Relaxed structures: Al7PAs6

One point defect at a time was put into Al7PAs6: P-on-Al antisite (site 3 of 7); P-on-As antisite (site 3 of 6); Al-on-As antisite (site 4 of 6). The perfect cell has 56 atoms. Its lattice was held, and the atoms relaxed.

A neutral P-on-Al antisite (site 3 of 7) in Al7PAs6 (R3m), 56-atom cell, relaxed in PBE:
{"group": "R3m", "cell": {"a": 8.056, "c": 69.057}, "sites": [["Al", "3a", 0, 0, 0.1428], ["Al", "3a", 0, 0, 0.2869], ["Al", "3a", 0, 0, 0.4283], ["Al", "3a", 0, 0, 0.7135], ["Al", "3a", 0, 0, 0.8574], ["Al", "3a", 0, 0, 0.9991], ["Al", "9b", 0.0001, 0.5, 0.9988], ["Al", "9b", 0.0001, 0.5001, 0.4282], ["Al", "9b", 0.0011, 0.5006, 0.8575], ["Al", "9b", 0.1667, 0.3334, 0.4762], ["Al", "9b", 0.1669, 0.3339, 0.0469], ["Al", "9b", 0.1673, 0.3346, 0.6203], ["Al", "9b", 0.1675, 0.3351, 0.9054], ["As", "3a", 0, 0, 0.1069], ["As", "3a", 0, 0, 0.251], ["As", "3a", 0, 0, 0.3924], ["As", "3a", 0, 0, 0.5361], ["As", "3a", 0, 0, 0.6776], ["As", "3a", 0, 0, 0.8216], ["As", "9b", 0.0001, 0.5, 0.3923], ["As", "9b", 0.0002, 0.5001, 0.5362], ["As", "9b", 0.1667, 0.3335, 0.1549], ["As", "9b", 0.1668, 0.3335, 0.4403], ["As", "9b", 0.167, 0.3341, 0.011], ["As", "9b", 0.1707, 0.3415, 0.5843], ["P", "3a", 0, 0, 0.5725], ["P", "3a", 0, 0, 0.9646], ["P", "9b", 0.1668, 0.3335, 0.2975]]}

A neutral P-on-As antisite (site 3 of 6) in Al7PAs6 (R3m), 56-atom cell, relaxed in PBE:
{"group": "R3m", "cell": {"a": 8.056, "c": 69.057}, "sites": [["Al", "3a", 0, 0, 0.143], ["Al", "3a", 0, 0, 0.2867], ["Al", "3a", 0, 0, 0.4287], ["Al", "3a", 0, 0, 0.5721], ["Al", "3a", 0, 0, 0.7135], ["Al", "3a", 0, 0, 0.8565], ["Al", "3a", 0, 0, 0.9989], ["Al", "9b", 0.0002, 0.5001, 0.4283], ["Al", "9b", 0.0003, 0.5001, 0.9988], ["Al", "9b", 0.0003, 0.5002, 0.8575], ["Al", "9b", 0.001, 0.5005, 0.572], ["Al", "9b", 0.1668, 0.3335, 0.6202], ["Al", "9b", 0.1669, 0.3339, 0.047], ["Al", "9b", 0.1701, 0.3402, 0.4766], ["As", "3a", 0, 0, 0.107], ["As", "3a", 0, 0, 0.2506], ["As", "3a", 0, 0, 0.3927], ["As", "3a", 0, 0, 0.5363], ["As", "3a", 0, 0, 0.6776], ["As", "9b", 0.0002, 0.5001, 0.3923], ["As", "9b", 0.0018, 0.5009, 0.536], ["As", "9b", 0.1667, 0.3335, 0.5842], ["As", "9b", 0.1668, 0.3336, 0.011], ["As", "9b", 0.1669, 0.3337, 0.155], ["As", "9b", 0.1674, 0.3347, 0.4406], ["P", "3a", 0, 0, 0.8216], ["P", "3a", 0, 0, 0.9643], ["P", "9b", 0.0003, 0.5001, 0.9641]]}

A neutral Al-on-As antisite (site 4 of 6) in Al7PAs6 (R3m), 56-atom cell, spin-polarized, relaxed in PBE:
{"group": "R3m", "cell": {"a": 8.056, "c": 69.057}, "sites": [["Al", "3a", 0, 0, 0.1091], ["Al", "3a", 0, 0, 0.1451], ["Al", "3a", 0, 0, 0.2864], ["Al", "3a", 0, 0, 0.428], ["Al", "3a", 0, 0, 0.5732], ["Al", "3a", 0, 0, 0.7115], ["Al", "3a", 0, 0, 0.8578], ["Al", "3a", 0, 0, 0.9988], ["Al", "9b", 0.0007, 0.5004, 0.5723], ["Al", "9b", 0.0011, 0.5005, 0.1436], ["Al", "9b", 0.0017, 0.5008, 0.9982], ["Al", "9b", 0.0087, 0.5043, 0.4265], ["Al", "9b", 0.1672, 0.3343, 0.6203], ["Al", "9b", 0.1674, 0.3348, 0.0463], ["Al", "9b", 0.1686, 0.3373, 0.1918], ["As", "3a", 0, 0, 0.2507], ["As", "3a", 0, 0, 0.3921], ["As", "3a", 0, 0, 0.5378], ["As", "3a", 0, 0, 0.6761], ["As", "3a", 0, 0, 0.8218], ["As", "9b", 0.0005, 0.5002, 0.5366], ["As", "9b", 0.0012, 0.5006, 0.1072], ["As", "9b", 0.004, 0.502, 0.391], ["As", "9b", 0.1671, 0.3343, 0.0106], ["As", "9b", 0.1674, 0.3348, 0.5846], ["As", "9b", 0.1686, 0.3373, 0.1562], ["P", "3a", 0, 0, 0.9643], ["P", "9b", 0.0011, 0.5005, 0.9638]]}
